Relaxed structures: GaAlPAs

In GaAlPAs, one As atom in 9 was replaced by Si, S or Ge. All runs used one cell of 36 atoms, in which the atoms and the lattice relaxed.

Si substituting for As in GaAlPAs (P3m1), 1 in 9, relaxed in r2SCAN (VASP):
{"group": "R3m", "cell": {"a": 11.747, "c": 19.497}, "sites": [["Al", "9b", 0.2193, 0.1097, 0.9479], ["Al", "9b", 0.222, 0.444, 0.9468], ["Al", "9b", 0.2221, 0.111, 0.6135], ["As", "3a", 0, 0, 0.2355], ["As", "3a", 0, 0, 0.568], ["As", "18c", 0.0007, 0.3335, 0.5685], ["Ga", "3a", 0, 0, 0.1091], ["Ga", "3a", 0, 0, 0.4418], ["Ga", "3a", 0, 0, 0.779], ["Ga", "18c", 0.0012, 0.3339, 0.4423], ["P", "9b", 0.2214, 0.1107, 0.7348], ["P", "9b", 0.2218, 0.4436, 0.7364], ["P", "9b", 0.222, 0.4441, 0.0689], ["Si", "3a", 0, 0, 0.9008]]}

Si substituting for As in GaAlPAs (P3m1), 1 in 9, relaxed in PBEsol (Quantum ESPRESSO):
{"group": "R3m", "cell": {"a": 11.723, "c": 19.483}, "sites": [["Al", "9b", 0.2186, 0.1093, 0.9483], ["Al", "9b", 0.2219, 0.4438, 0.947], ["Al", "9b", 0.2222, 0.1111, 0.6136], ["As", "3a", 0, 0, 0.2352], ["As", "3a", 0, 0, 0.5676], ["As", "18c", 0.0011, 0.3337, 0.5682], ["Ga", "3a", 0, 0, 0.109], ["Ga", "3a", 0, 0, 0.4414], ["Ga", "3a", 0, 0, 0.7789], ["Ga", "18c", 0.0013, 0.334, 0.4421], ["P", "9b", 0.2211, 0.1106, 0.735], ["P", "9b", 0.2218, 0.4436, 0.7367], ["P", "9b", 0.222, 0.4439, 0.0691], ["Si", "3a", 0, 0, 0.9005]]}

S substituting for As in GaAlPAs (P3m1), 1 in 9, spin-polarized, relaxed in r2SCAN (VASP):
{"group": "R3m", "cell": {"a": 11.749, "c": 19.419}, "sites": [["Al", "9b", 0.2204, 0.1102, 0.2803], ["Al", "9b", 0.2216, 0.1108, 0.6144], ["Al", "9b", 0.2222, 0.4443, 0.6139], ["As", "3a", 0, 0, 0.5693], ["As", "3a", 0, 0, 0.9029], ["As", "18c", 0.0009, 0.3321, 0.2355], ["Ga", "3a", 0, 0, 0.1025], ["Ga", "3a", 0, 0, 0.443], ["Ga", "3a", 0, 0, 0.7762], ["Ga", "18c", 0.0007, 0.3323, 0.4418], ["P", "9b", 0.2203, 0.1102, 0.4017], ["P", "9b", 0.2211, 0.4421, 0.7363], ["P", "9b", 0.2218, 0.1109, 0.7361], ["S", "3a", 0, 0, 0.2381]]}

S substituting for As in GaAlPAs (P3m1), 1 in 9, spin-polarized, relaxed in PBEsol (Quantum ESPRESSO):
{"group": "R3m", "cell": {"a": 11.732, "c": 19.385}, "sites": [["Al", "9b", 0.22, 0.11, 0.9468], ["Al", "9b", 0.2215, 0.1108, 0.2813], ["Al", "9b", 0.2222, 0.1111, 0.6144], ["As", "3a", 0, 0, 0.2357], ["As", "3a", 0, 0, 0.5695], ["As", "18c", 0.0009, 0.3353, 0.5686], ["Ga", "3a", 0, 0, 0.1094], ["Ga", "3a", 0, 0, 0.4428], ["Ga", "3a", 0, 0, 0.77], ["Ga", "18c", 0.0007, 0.3321, 0.1082], ["P", "9b", 0.2201, 0.1101, 0.0683], ["P", "9b", 0.2211, 0.4423, 0.4036], ["P", "9b", 0.2216, 0.1108, 0.4031], ["S", "3a", 0, 0, 0.9034]]}

Ge substituting for As in GaAlPAs (P3m1), 1 in 9, relaxed in r2SCAN (VASP):
{"group": "R3m", "cell": {"a": 11.753, "c": 19.507}, "sites": [["Al", "9b", 0.221, 0.1105, 0.9483], ["Al", "9b", 0.222, 0.4441, 0.9468], ["Al", "9b", 0.2222, 0.1111, 0.6133], ["As", "3a", 0, 0, 0.2355], ["As", "3a", 0, 0, 0.5681], ["As", "18c", 0.0005, 0.3335, 0.5685], ["Ga", "3a", 0, 0, 0.1091], ["Ga", "3a", 0, 0, 0.4418], ["Ga", "3a", 0, 0, 0.7778], ["Ga", "18c", 0.0013, 0.3339, 0.4423], ["Ge", "3a", 0, 0, 0.9009], ["P", "9b", 0.2217, 0.4434, 0.7366], ["P", "9b", 0.2218, 0.1109, 0.7346], ["P", "9b", 0.222, 0.4441, 0.069]]}

Ge substituting for As in GaAlPAs (P3m1), 1 in 9, relaxed in PBEsol (Quantum ESPRESSO):
{"group": "R3m", "cell": {"a": 11.734, "c": 19.497}, "sites": [["Al", "9b", 0.2205, 0.1103, 0.282], ["Al", "9b", 0.222, 0.4439, 0.2804], ["Al", "9b", 0.2222, 0.4444, 0.6135], ["As", "3a", 0, 0, 0.5686], ["As", "3a", 0, 0, 0.9011], ["As", "18c", 0.0008, 0.3336, 0.9016], ["Ga", "3a", 0, 0, 0.1109], ["Ga", "3a", 0, 0, 0.4422], ["Ga", "3a", 0, 0, 0.7748], ["Ga", "18c", 0.0014, 0.3339, 0.7754], ["Ge", "3a", 0, 0, 0.234], ["P", "9b", 0.2215, 0.1108, 0.0681], ["P", "9b", 0.2217, 0.4434, 0.0703], ["P", "9b", 0.222, 0.444, 0.4025]]}
